Relaxed structures: MgAl2O4

In MgAl2O4, one Al atom in 12 was replaced by B, W or Ir. All runs used one cell of 42 atoms, in which the atoms and the lattice relaxed.

B substituting for Al in MgAl2O4 (Cmcm), 1 in 12, relaxed in HSE06:
42
Lattice="4.1389 4.5932 -0.0388 -4.1389 4.5932 -0.0388 0 -0.079 9.4267" pbc="T T T"
O -0.153 0.237 0.034
O -1.227 4.83 -0.005
Al -0.045 3.49 0.59
Al 2.804 3.49 0.59
O 1.38 2.176 1.007
O -1.568 2.311 1.022
O 0.188 6.904 0.983
B 1.38 7.544 1.304
Mg -1.387 5.589 2.13
Mg 0.008 0.995 2.169
O -2.759 3.998 2.261
O -0.037 4.113 2.325
O 2.796 4.113 2.325
Mg 1.38 5.402 2.639
O -1.38 2.04 3.626
O 1.38 2.02 3.612
O 0.001 6.633 3.588
Al -0.011 3.258 3.979
Al 2.77 3.258 3.979
Al -2.759 3.296 4.061
O 1.38 4.523 4.586
O 0.019 9.099 4.622
O -1.399 4.506 4.661
Al -0.015 5.749 5.352
Al 2.774 5.749 5.352
Al -2.759 5.756 5.355
O 1.38 6.975 5.631
O 0.005 2.4 5.701
O -1.385 6.993 5.662
O -0.003 4.946 6.972
O 2.762 4.946 6.972
Mg 0.019 8.11 7.048
Mg -1.399 3.517 7.087
Mg 1.38 3.483 7.108
O -2.759 5 7.051
O 1.38 6.968 8.136
O -1.347 7.065 8.342
O -0.032 2.472 8.381
Al 0.052 5.828 8.608
Al 2.707 5.828 8.608
Al -2.759 5.715 8.765
O 1.38 4.564 9.359

B substituting for Al in MgAl2O4 (Cmcm), 1 in 12, relaxed in PBEsol:
42
Lattice="4.1565 4.6093 -0.0386 -4.1565 4.6093 -0.0386 0 -0.0788 9.4416" pbc="T T T"
O -0.151 0.233 0.037
O -1.234 4.842 -0.002
Al -0.044 3.499 0.593
Al 2.815 3.499 0.593
O 1.386 2.18 1.013
O -1.573 2.31 1.024
O 0.187 6.92 0.985
B 1.386 7.572 1.297
Mg -1.393 5.609 2.142
Mg 0.008 1 2.181
O -2.771 4.016 2.26
O -0.038 4.126 2.33
O 2.809 4.126 2.33
Mg 1.386 5.427 2.62
O -1.385 2.044 3.629
O 1.386 2.023 3.618
O 0 6.653 3.59
Al -0.01 3.273 3.986
Al 2.781 3.273 3.986
Al -2.771 3.309 4.06
O 1.386 4.541 4.595
O 0.019 9.134 4.627
O -1.405 4.525 4.666
Al -2.771 5.778 5.365
Al -0.013 5.771 5.36
Al 2.784 5.771 5.36
O 1.386 7.007 5.644
O 0.004 2.415 5.714
O -1.39 7.025 5.676
O -0.002 4.964 6.985
O 2.773 4.964 6.985
Mg -1.404 3.529 7.096
Mg 1.386 3.493 7.117
O -2.771 5.018 7.06
Mg 0.019 8.139 7.057
O 1.386 7.002 8.155
O -0.031 2.481 8.392
O -1.354 7.09 8.354
Al 0.052 5.849 8.624
Al 2.719 5.849 8.624
Al -2.771 5.728 8.781
O 1.386 4.581 9.38

B substituting for Al in MgAl2O4 (Cmcm), 1 in 12, relaxed in r2SCAN:
42
Lattice="4.1433 4.5979 -0.0391 -4.1433 4.5979 -0.0391 0 -0.0795 9.4367" pbc="T T T"
O -0.151 0.233 0.032
O -1.23 4.831 -0.007
Al -0.045 3.493 0.591
Al 2.807 3.493 0.591
O 1.381 2.177 1.008
O -1.567 2.309 1.025
O 0.186 6.907 0.986
B 1.381 7.552 1.304
Mg -1.389 5.597 2.134
Mg 0.008 1 2.173
O -2.762 4.005 2.263
O -0.037 4.118 2.327
O 2.799 4.118 2.327
Mg 1.381 5.413 2.632
O -1.381 2.043 3.63
O 1.381 2.023 3.615
O 0 6.641 3.591
Al -0.01 3.264 3.982
Al 2.773 3.264 3.982
Al -2.762 3.301 4.064
O 1.381 4.529 4.59
O 0.019 9.11 4.627
O -1.4 4.512 4.666
Al -2.762 5.762 5.362
Al -0.014 5.755 5.359
Al 2.777 5.755 5.359
O 1.381 6.984 5.639
O 0.005 2.403 5.708
O -1.386 7.001 5.669
O -0.002 4.95 6.98
O 2.764 4.95 6.98
Mg -1.4 3.518 7.094
Mg 1.381 3.482 7.114
O -2.762 5.004 7.057
Mg 0.019 8.116 7.055
O 1.381 6.976 8.147
O -0.033 2.472 8.389
O -1.348 7.07 8.35
Al 0.052 5.832 8.616
Al 2.711 5.832 8.616
Al -2.762 5.716 8.774
O 1.381 4.569 9.37

B substituting for Al in MgAl2O4 (Cmcm), 1 in 12, relaxed in r2SCAN+rVV10:
42
Lattice="4.1362 4.5886 -0.0391 -4.1362 4.5886 -0.0391 0 -0.0797 9.415" pbc="T T T"
O -0.148 0.227 0.032
O -1.231 4.816 -0.007
Al -0.044 3.483 0.59
Al 2.802 3.483 0.59
O 1.379 2.171 1.009
O -1.562 2.297 1.025
O 0.184 6.885 0.986
B 1.379 7.537 1.297
Mg -1.386 5.589 2.132
Mg 0.008 1 2.172
O -2.757 3.999 2.255
O -0.037 4.11 2.321
O 2.795 4.11 2.321
Mg 1.379 5.406 2.617
O -1.379 2.039 3.62
O 1.379 2.018 3.606
O 0 6.628 3.581
Al -0.01 3.26 3.973
Al 2.767 3.26 3.973
Al -2.757 3.296 4.052
O 1.379 4.522 4.58
O 0.018 9.094 4.614
O -1.397 4.505 4.653
Al -0.014 5.744 5.345
Al 2.771 5.744 5.345
Al -2.757 5.751 5.35
O 1.379 6.975 5.628
O 0.005 2.403 5.698
O -1.383 6.991 5.659
O -0.002 4.941 6.964
O 2.759 4.941 6.964
O -2.757 4.993 7.038
Mg 0.018 8.098 7.038
Mg -1.397 3.509 7.077
Mg 1.379 3.472 7.097
O 1.379 6.966 8.133
O -1.347 7.054 8.329
O -0.031 2.466 8.368
Al 0.051 5.818 8.598
Al 2.706 5.818 8.598
Al -2.757 5.7 8.753
O 1.379 4.559 9.348

W substituting for Al in MgAl2O4 (Cmcm), 1 in 12, spin-polarized, relaxed in HSE06:
42
Lattice="4.2059 4.6197 0.0224 -4.2059 4.6197 0.0224 0 0.0456 9.4361" pbc="T T T"
O 1.402 4.6 0.022
W -2.804 3.399 0.726
Al 0.034 3.374 0.69
Al 2.77 3.374 0.69
O 1.402 2.116 1.022
O -1.29 2.05 1.051
O -0.111 6.669 1.073
Mg -0.015 1.071 2.416
O -0.01 4.17 2.378
O 2.814 4.17 2.378
Mg 1.402 5.611 2.443
Mg -1.387 5.69 2.438
O -2.804 4.323 2.563
O -1.405 2.162 3.704
O 1.402 2.177 3.713
O 0.003 6.782 3.726
Al -2.804 3.404 4.102
Al -0.001 3.405 4.055
Al 2.805 3.405 4.055
O 1.402 4.659 4.712
O -1.384 4.648 4.788
O 4.188 4.648 4.788
Al -2.804 5.902 5.442
Al -0.003 5.892 5.434
Al 2.807 5.892 5.434
O 0.001 2.519 5.761
O -1.403 7.138 5.784
O 1.402 7.137 5.784
Mg -1.387 3.644 7.061
Mg 1.402 3.639 7.084
O -2.804 5.094 7.108
O 0.01 5.093 7.076
O 2.794 5.093 7.076
Mg -0.015 8.263 7.084
O 0.004 2.532 8.385
O 1.402 7.057 8.36
O -1.406 7.151 8.408
Al -2.804 5.933 8.746
Al -0.01 5.878 8.742
Al 2.814 5.878 8.742
O -1.293 4.683 9.385
O 4.097 4.683 9.385

W substituting for Al in MgAl2O4 (Cmcm), 1 in 12, spin-polarized, relaxed in PBEsol:
42
Lattice="4.2216 4.6331 0.0216 -4.2216 4.6331 0.0216 0 0.0441 9.4558" pbc="T T T"
O 1.407 4.619 0.022
W -2.814 3.413 0.721
Al 0.032 3.387 0.693
Al 2.783 3.387 0.693
O 1.407 2.119 1.032
O -1.305 2.058 1.052
O -0.102 6.692 1.073
Mg -0.014 1.072 2.419
O -0.009 4.185 2.383
O 2.823 4.185 2.383
Mg 1.407 5.639 2.434
Mg -1.394 5.705 2.44
O -2.814 4.329 2.56
O -1.409 2.163 3.707
O 1.407 2.177 3.717
O 0.002 6.796 3.728
Al -2.814 3.409 4.106
Al 0 3.415 4.062
Al 2.814 3.415 4.062
O 1.407 4.67 4.725
O -1.391 4.659 4.796
O 4.205 4.659 4.796
Al -0.002 5.906 5.445
Al 2.817 5.906 5.445
Al -2.814 5.916 5.454
O 0.001 2.528 5.777
O -1.408 7.161 5.799
O 1.407 7.158 5.798
Mg 1.407 3.643 7.1
Mg -1.393 3.65 7.076
O -2.814 5.105 7.124
O 0.01 5.105 7.091
O 2.805 5.105 7.091
Mg -0.014 8.283 7.098
O 0.005 2.539 8.404
O 1.407 7.086 8.37
O -1.412 7.173 8.426
Al -2.814 5.939 8.772
Al -0.008 5.896 8.758
Al 2.822 5.896 8.758
O -1.293 4.694 9.41
O 4.108 4.694 9.41

W substituting for Al in MgAl2O4 (Cmcm), 1 in 12, spin-polarized, relaxed in r2SCAN:
42
Lattice="4.2116 4.6251 0.0227 -4.2116 4.6251 0.0227 0 0.0463 9.4501" pbc="T T T"
O 1.404 4.606 0.022
W -2.808 3.402 0.732
Al 0.034 3.38 0.692
Al 2.773 3.38 0.692
O 1.404 2.119 1.026
O -1.29 2.051 1.052
O -0.114 6.676 1.074
Mg -0.014 1.076 2.421
O -0.01 4.178 2.382
O 2.818 4.178 2.382
Mg 1.404 5.625 2.443
Mg -1.389 5.701 2.444
O -2.808 4.331 2.571
O -1.406 2.166 3.709
O 1.404 2.181 3.718
O 0.003 6.791 3.731
Al -2.808 3.408 4.108
Al 0 3.411 4.06
Al 2.808 3.411 4.06
O 1.404 4.665 4.72
O -1.386 4.654 4.795
O 4.194 4.654 4.795
Al -0.003 5.899 5.444
Al 2.811 5.899 5.444
Al -2.808 5.909 5.452
O 0.001 2.522 5.771
O -1.405 7.147 5.794
O 1.404 7.145 5.794
Mg -1.389 3.645 7.075
Mg 1.404 3.639 7.093
O -2.808 5.099 7.119
O 0.01 5.098 7.086
O 2.797 5.098 7.086
Mg -0.015 8.27 7.097
O 0.005 2.533 8.397
O 1.404 7.066 8.37
O -1.409 7.158 8.42
Al -2.808 5.936 8.76
Al -0.009 5.885 8.753
Al 2.817 5.885 8.753
O -1.291 4.687 9.397
O 4.098 4.687 9.397

W substituting for Al in MgAl2O4 (Cmcm), 1 in 12, spin-polarized, relaxed in r2SCAN+rVV10:
42
Lattice="4.2032 4.6168 0.022 -4.2032 4.6168 0.022 0 0.0449 9.4303" pbc="T T T"
O 1.401 4.599 0.021
W -2.802 3.396 0.731
Al 0.034 3.374 0.69
Al 2.769 3.374 0.69
O 1.401 2.113 1.026
O -1.288 2.044 1.051
O -0.113 6.661 1.073
Mg -0.014 1.076 2.417
O -0.011 4.17 2.375
O 2.813 4.17 2.375
Mg 1.401 5.618 2.433
Mg -1.387 5.693 2.439
O -2.802 4.325 2.565
O -1.404 2.16 3.698
O 1.401 2.175 3.708
O 0.003 6.777 3.72
Al -2.802 3.402 4.1
Al -0.001 3.405 4.051
Al 2.803 3.405 4.051
O 1.401 4.656 4.71
O -1.384 4.645 4.784
O 4.186 4.645 4.784
Al -2.802 5.896 5.44
Al -0.003 5.887 5.432
Al 2.805 5.887 5.432
O 0.001 2.518 5.761
O -1.402 7.135 5.783
O 1.401 7.133 5.783
Mg -1.387 3.635 7.061
Mg 1.401 3.628 7.077
O -2.802 5.088 7.103
O 0.01 5.087 7.071
O 2.792 5.087 7.071
Mg -0.014 8.252 7.083
O 1.401 7.055 8.349
O 0.004 2.53 8.378
O -1.405 7.147 8.401
Al -2.802 5.922 8.742
Al -0.009 5.873 8.733
Al 2.811 5.873 8.733
O -1.291 4.679 9.376
O 4.093 4.679 9.376

Ir substituting for Al in MgAl2O4 (Cmcm), 1 in 12, relaxed in HSE06:
42
Lattice="4.1912 4.6087 0.0173 -4.1912 4.6087 0.0173 0 0.0353 9.4032" pbc="T T T"
O 1.397 4.605 0.018
Ir -2.794 3.384 0.673
Al 0.017 3.375 0.694
Al 2.777 3.375 0.694
O -1.324 2.06 1.041
O 1.397 2.12 1.029
O -0.073 6.669 1.058
Mg -0.01 1.047 2.389
O -0.003 4.163 2.37
O 2.797 4.163 2.37
Mg 1.397 5.631 2.363
Mg -1.387 5.656 2.406
O -2.794 4.282 2.502
O -1.398 2.145 3.68
O 1.397 2.153 3.696
O 0.001 6.753 3.697
Al 0.003 3.386 4.033
Al 2.791 3.386 4.033
Al -2.794 3.38 4.059
O 1.397 4.631 4.713
O -1.387 4.623 4.763
O 4.181 4.623 4.763
Al -2.794 5.875 5.422
Al 0 5.864 5.404
Al 2.794 5.864 5.404
O -0.002 2.501 5.743
O -1.396 7.11 5.76
O 1.397 7.109 5.754
Mg -1.384 3.623 7.016
Mg -0.013 8.231 7.033
Mg 1.397 3.615 7.07
O -2.794 5.072 7.092
O 0.007 5.075 7.056
O 2.787 5.075 7.056
O 1.397 7.061 8.322
O 0 2.523 8.365
O -1.397 7.131 8.382
Al -2.794 5.892 8.741
Al -0.01 5.864 8.711
Al 2.804 5.864 8.711
O -1.302 4.682 9.404
O 4.096 4.682 9.404

Ir substituting for Al in MgAl2O4 (Cmcm), 1 in 12, relaxed in PBEsol:
42
Lattice="4.2079 4.6244 0.017 -4.2079 4.6244 0.017 0 0.0347 9.4238" pbc="T T T"
O 1.403 4.624 0.016
Ir -2.805 3.399 0.672
Al 0.015 3.39 0.696
Al 2.79 3.39 0.696
O -1.335 2.066 1.04
O 1.403 2.125 1.037
O -0.068 6.691 1.057
Mg -0.01 1.05 2.39
O -0.002 4.178 2.376
O 2.807 4.178 2.376
Mg -1.393 5.674 2.407
Mg 1.403 5.657 2.362
O -2.805 4.297 2.505
O -1.403 2.146 3.682
O 1.403 2.153 3.701
O 0.001 6.771 3.699
Al 0.004 3.396 4.041
Al 2.801 3.396 4.041
Al -2.805 3.389 4.066
O 1.403 4.645 4.724
O -1.393 4.636 4.774
O 4.199 4.636 4.774
Al -2.805 5.892 5.435
Al 0 5.881 5.415
Al 2.805 5.881 5.415
O -0.002 2.511 5.758
O -1.401 7.136 5.775
O 1.403 7.134 5.769
Mg -1.39 3.632 7.03
Mg -0.013 8.257 7.047
Mg 1.403 3.622 7.089
O -2.805 5.087 7.111
O 0.007 5.09 7.072
O 2.799 5.09 7.072
O 1.403 7.093 8.33
O 0 2.534 8.382
O -1.403 7.159 8.399
Al -0.008 5.886 8.727
Al 2.814 5.886 8.727
Al -2.805 5.903 8.767
O -1.303 4.703 9.437
O 4.109 4.703 9.437

Ir substituting for Al in MgAl2O4 (Cmcm), 1 in 12, relaxed in r2SCAN:
42
Lattice="4.1979 4.6155 0.0176 -4.1979 4.6155 0.0176 0 0.036 9.4176" pbc="T T T"
O 1.399 4.612 0.018
Ir -2.799 3.39 0.679
Al 0.018 3.382 0.696
Al 2.781 3.382 0.696
O -1.321 2.06 1.042
O 1.399 2.124 1.031
O -0.079 6.675 1.06
Mg -0.01 1.052 2.393
O -0.003 4.171 2.374
O 2.802 4.171 2.374
Mg 1.399 5.645 2.365
Mg -1.389 5.668 2.411
O -2.799 4.295 2.515
O -1.4 2.149 3.684
O 1.399 2.157 3.701
O 0.001 6.764 3.702
Al 0.003 3.392 4.038
Al 2.795 3.392 4.038
Al -2.799 3.384 4.068
O 1.399 4.638 4.72
O -1.389 4.63 4.772
O 4.187 4.63 4.772
Al -2.799 5.883 5.432
Al 0 5.872 5.413
Al 2.799 5.872 5.413
O -0.001 2.505 5.752
O -1.398 7.12 5.77
O 1.399 7.119 5.764
Mg -1.385 3.626 7.028
Mg -0.014 8.241 7.045
Mg 1.399 3.617 7.08
O -2.799 5.078 7.104
O 0.007 5.082 7.066
O 2.791 5.082 7.066
O 1.399 7.07 8.329
O 0 2.526 8.376
O -1.4 7.142 8.394
Al -0.01 5.873 8.721
Al 2.808 5.873 8.721
Al -2.799 5.899 8.755
O -1.297 4.692 9.418
O 4.096 4.692 9.418

Ir substituting for Al in MgAl2O4 (Cmcm), 1 in 12, relaxed in r2SCAN+rVV10:
42
Lattice="4.1898 4.6072 0.0171 -4.1898 4.6072 0.0171 0 0.035 9.3984" pbc="T T T"
O 1.397 4.605 0.018
Ir -2.793 3.383 0.678
Al 0.017 3.376 0.694
Al 2.776 3.376 0.694
O -1.318 2.053 1.042
O 1.397 2.118 1.031
O -0.079 6.66 1.059
Mg -0.009 1.053 2.389
O -0.004 4.163 2.368
O 2.797 4.163 2.368
Mg 1.397 5.637 2.359
Mg -1.387 5.66 2.406
O -2.793 4.288 2.509
O -1.398 2.143 3.675
O 1.397 2.151 3.691
O 0.001 6.75 3.692
Al 0.003 3.387 4.03
Al 2.79 3.387 4.03
Al -2.793 3.379 4.06
O 1.397 4.63 4.71
O -1.386 4.622 4.761
O 4.179 4.622 4.761
Al -2.793 5.871 5.42
Al 0 5.861 5.402
Al 2.793 5.861 5.402
O -0.001 2.501 5.742
O -1.395 7.109 5.759
O 1.397 7.107 5.754
Mg -1.383 3.616 7.016
Mg -0.014 8.223 7.033
Mg 1.397 3.607 7.064
O -2.793 5.068 7.089
O 0.008 5.071 7.051
O 2.786 5.071 7.051
O 1.397 7.058 8.309
O 0 2.523 8.358
O -1.396 7.13 8.375
Al -2.793 5.885 8.737
Al -0.009 5.861 8.703
Al 2.802 5.861 8.703
O -1.297 4.683 9.396
O 4.09 4.683 9.396
